Relaxed structures: Sb6S4Te5

Sheets with different numbers of (001) layers were taken from layered Sb6S4Te5, stacked as in the bulk. Indices refer to the conventional cell of the ordered crystal (C2/m). Each sheet stands free in vacuum, and its atoms and in-plane lattice relaxed.

Sb6S4Te5 (C2/m), relaxed in rVV10 (Quantum ESPRESSO):
{"group": "C2/m", "cell": {"a": 21.908, "b": 4.216, "c": 10.08, "beta": 103.69}, "sites": [["S", "4i", 0.0726, 0.5, 0.653], ["S", "4i", 0.2406, 0, 0.6475], ["Sb", "4i", 0.0334, 0, 0.7877], ["Sb", "4i", 0.1399, 0.5, 0.227], ["Sb", "4i", 0.2003, 0.5, 0.7925], ["Te", "2b", 0, 0.5, 0], ["Te", "4i", 0.1002, 0, 0.4019], ["Te", "4i", 0.1677, 0, 0.9962]]}

Sb6S4Te5 (C2/m), relaxed in r2SCAN+D3(BJ) (our DFT code):
{"group": "C2/m", "cell": {"a": 21.291, "b": 4.114, "c": 10.19, "beta": 102.8}, "sites": [["S", "4i", 0.0754, 0.5, 0.665], ["S", "4i", 0.2414, 0, 0.6574], ["Sb", "4i", 0.0354, 0, 0.7973], ["Sb", "4i", 0.1392, 0.5, 0.2201], ["Sb", "4i", 0.2002, 0.5, 0.7978], ["Te", "2b", 0, 0.5, 0], ["Te", "4i", 0.0984, 0, 0.3897], ["Te", "4i", 0.1674, 0, 0.9966]]}

A sheet of Sb6S4Te5 (C2/m), 1 layer, relaxed in HSE06+D3 (VASP):
15
Lattice="10.747 -0.0161 0 -0.7715 4.0144 0 0 0 20.8691" pbc="T T F"
Te 1.206 0.232 6.549
S 4.26 2.9 7.03
S 8.028 1.543 7.122
Sb 2.038 2.473 8.222
Sb 5.796 1.114 8.409
Sb 8.77 3.767 8.439
Te -0.386 2.007 10.435
Te 6.509 3.332 10.394
Te 3.466 0.666 10.475
Sb 1.205 0.232 12.43
Sb 4.18 2.885 12.461
Sb 7.938 1.525 12.647
S 1.948 2.456 13.748
S 5.716 1.098 13.839
Te 8.77 3.767 14.32

A sheet of Sb6S4Te5 (C2/m), 1 layer, relaxed in rVV10 (Quantum ESPRESSO):
15
Lattice="11.0132 -0.0144 0 -0.7898 4.1098 0 0 0 20.8691" pbc="T T F"
Te 1.223 0.235 6.479
S 8.236 1.583 7.007
S 4.364 2.969 6.952
Sb 2.083 2.531 8.213
Sb 5.939 1.141 8.344
Sb 9.001 3.861 8.357
Te -0.395 2.055 10.435
Te 6.67 3.413 10.404
Te 3.554 0.683 10.465
Sb 1.222 0.235 12.512
Sb 4.285 2.954 12.525
Sb 8.14 1.564 12.656
S 5.859 1.126 13.917
S 1.987 2.513 13.863
Te 9 3.86 14.39

A sheet of Sb6S4Te5 (C2/m), 1 layer, relaxed in r2SCAN+D3(BJ) (our DFT code):
15
Lattice="10.7892 -0.0161 0 -0.7745 4.0302 0 0 0 20.8691" pbc="T T F"
Te 1.21 0.232 6.546
S 4.282 2.912 7.016
S 8.063 1.549 7.089
Sb 2.045 2.483 8.241
Sb 5.821 1.119 8.397
Sb 8.815 3.783 8.424
Te -0.387 2.015 10.435
Te 6.535 3.345 10.404
Te 3.479 0.669 10.465
Sb 1.2 0.231 12.445
Sb 4.194 2.895 12.472
Sb 7.969 1.531 12.629
S 1.952 2.465 13.781
S 5.733 1.102 13.853
Te 8.805 3.782 14.324

A sheet of Sb6S4Te5 (C2/m), 2 layers, relaxed in HSE06+D3 (VASP):
30
Lattice="10.7649 -0.0135 0 -0.7718 4.0161 0 0 0 30.7202" pbc="T T F"
Te 1.24 0.238 6.434
S 4.284 2.906 6.935
S 8.089 1.554 7.012
Sb 2.061 2.478 8.111
Sb 5.812 1.117 8.32
Sb 8.804 3.774 8.306
Te -0.354 2.014 10.334
Te 6.553 3.341 10.279
Te 3.508 0.674 10.355
Sb 1.204 0.231 12.307
Sb 4.213 2.892 12.344
Sb 7.987 1.535 12.523
S 1.979 2.463 13.632
S 5.769 1.109 13.722
Te 8.836 3.78 14.19
Te 3.426 0.658 16.53
S 6.494 3.33 16.999
S 10.283 1.976 17.089
Sb 4.276 2.904 18.198
Sb 1.065 0.205 18.413
Sb 8.05 1.547 18.376
Te 5.71 1.097 20.441
Te 1.852 2.438 20.386
Te 8.754 3.765 20.365
Sb 3.458 0.665 22.414
Sb 6.45 3.322 22.4
Sb 10.201 1.96 22.609
S 4.174 2.884 23.708
S 7.978 1.533 23.785
Te 1.029 0.198 24.286

A sheet of Sb6S4Te5 (C2/m), 2 layers, relaxed in rVV10 (Quantum ESPRESSO):
30
Lattice="11.0668 -0.0107 0 -0.7923 4.1227 0 0 0 30.7202" pbc="T T F"
Te 1.246 0.239 6.452
S 4.374 2.978 6.949
S 8.315 1.598 6.992
Sb 2.105 2.542 8.177
Sb 9.05 3.877 8.301
Sb 5.958 1.145 8.354
Te 3.599 0.692 10.436
Te -0.384 2.064 10.425
Te 6.72 3.429 10.367
Sb 1.207 0.232 12.453
Sb 4.333 2.97 12.482
Sb 8.211 1.578 12.636
S 2.004 2.523 13.827
S 5.926 1.139 13.902
Te 9.082 3.883 14.355
Te 3.526 0.678 16.365
S 6.682 3.422 16.819
S 10.604 2.038 16.894
Sb 4.397 2.982 18.084
Sb 8.275 1.59 18.238
Sb 1.126 0.216 18.267
Te 1.925 2.507 20.295
Te 9.009 3.869 20.284
Te 5.888 1.132 20.353
Sb 3.558 0.684 22.419
Sb 6.65 3.415 22.366
Sb 10.503 2.018 22.543
S 4.293 2.962 23.728
S 8.234 1.582 23.771
Te 1.087 0.209 24.268

A sheet of Sb6S4Te5 (C2/m), 2 layers, relaxed in r2SCAN+D3(BJ) (our DFT code):
30
Lattice="10.8101 -0.0143 0 -0.7753 4.0344 0 0 0 30.7202" pbc="T T F"
Te 1.242 0.239 6.477
S 8.116 1.56 7.02
S 4.305 2.919 6.961
Sb 2.068 2.489 8.173
Sb 5.838 1.122 8.347
Sb 8.844 3.791 8.332
Te 6.575 3.355 10.332
Te 3.522 0.677 10.393
Te -0.363 2.022 10.367
Sb 1.196 0.23 12.358
Sb 4.228 2.904 12.4
Sb 8.02 1.541 12.545
S 1.966 2.469 13.701
S 5.794 1.113 13.786
Te 8.873 3.797 14.232
Te 3.44 0.661 16.488
S 6.52 3.345 16.934
S 10.348 1.989 17.019
Sb 4.294 2.917 18.175
Sb 8.086 1.554 18.32
Sb 1.083 0.208 18.363
Te 8.792 3.781 20.327
Te 5.738 1.103 20.388
Te 1.866 2.45 20.353
Sb 3.47 0.667 22.388
Sb 6.476 3.336 22.373
Sb 10.245 1.969 22.547
S 4.198 2.898 23.7
S 8.009 1.539 23.759
Te 1.037 0.199 24.243
